LaNi2In (R-3m)

This crystal was built from LaNi2In (Pmma) by relaxing it anew from a structure of space group R-3m.

Method
VASP relaxed the cell in r2SCAN, with PBE PAW potentials (Ni, In_d, La), a 450 eV cutoff, Gaussian smearing of 0.1 eV. That geometry also served for RPA@r2SCAN (VASP). A copy was also relaxed with PBEsol (VASP) and the machine-learned potential SevenNet-l3i5.

Computing times, on virtual CPUs of a shared AMD EPYC server
Method | k-points | One run
r2SCAN (VASP) | 11×11×11 | not given
r2SCAN (GPAW) | 11×11×11 | 6.3 min on 8 CPUs
PBEsol (VASP) | 11×11×11 | not given
MS-PBEl (VASP) | 11×11×11 | not given
RPA@r2SCAN (VASP) | n/a | not given
SevenNet-l3i5 | n/a | under 1 s on 1 CPU
One run is the wall time to compute the 4-atom cell from scratch, at fixed geometry with those k-points, plus any analysis of its bands, orbitals and charges, which differs between methods. The RPA's time for a cell covers about twenty starts of its program, on the primitive cell and several k-meshes, which count as one run.

The properties listed below are for a state with no moment on Ni. The RPA's numerical error is about 5 meV per atom in a crystal with a clear gap and 15 in one without, or at times three times that, so it doesn't resolve smaller differences. Its formation energies count from magnetic elements whose own energies can be 0.1 to 0.2 eV per atom off. The Fermi velocity is from interpolated bands, which at times puts it 10 to 20% too low. The density of states is a broadened average over interpolated bands, and can be 20% or more from the value at the Fermi level itself.

Properties
Property | Method and value
Formation energy (eV/atom) | r2SCAN gives −0.385, PBEsol gives −0.367, RPA@r2SCAN gives −0.324, SevenNet-l3i5 gives −0.383
Volume per atom (Å³) | r2SCAN gives 20.14, PBEsol gives 19.41, SevenNet-l3i5 gives 20.08
Bulk modulus (GPa) | SevenNet-l3i5 gives 82
Density of states at E_F (states/eV per atom) | r2SCAN gives 0.71, PBEsol gives 0.74
Mean Fermi velocity (10⁵ m/s) | r2SCAN gives 4.1, PBEsol gives 4.0

It has no band gap in r2SCAN.

Stability
At 0 K, SevenNet-l3i5 finds no imaginary vibration in a supercell of 32 atoms. In r2SCAN another structure, of space group Pmma, lies 53 meV/atom lower. In RPA@r2SCAN (VASP), at the r2SCAN geometry, another structure, of space group Pmma, lies 68 meV/atom lower.

Structure
Trigonal, R-3m (No. 166, hexagonal axes), with a = 4.454 Å, c = 14.063 Å
Ni 6c (0, 0, 0.1959)
In 3b (0, 0, 1/2)
La 3a (0, 0, 0)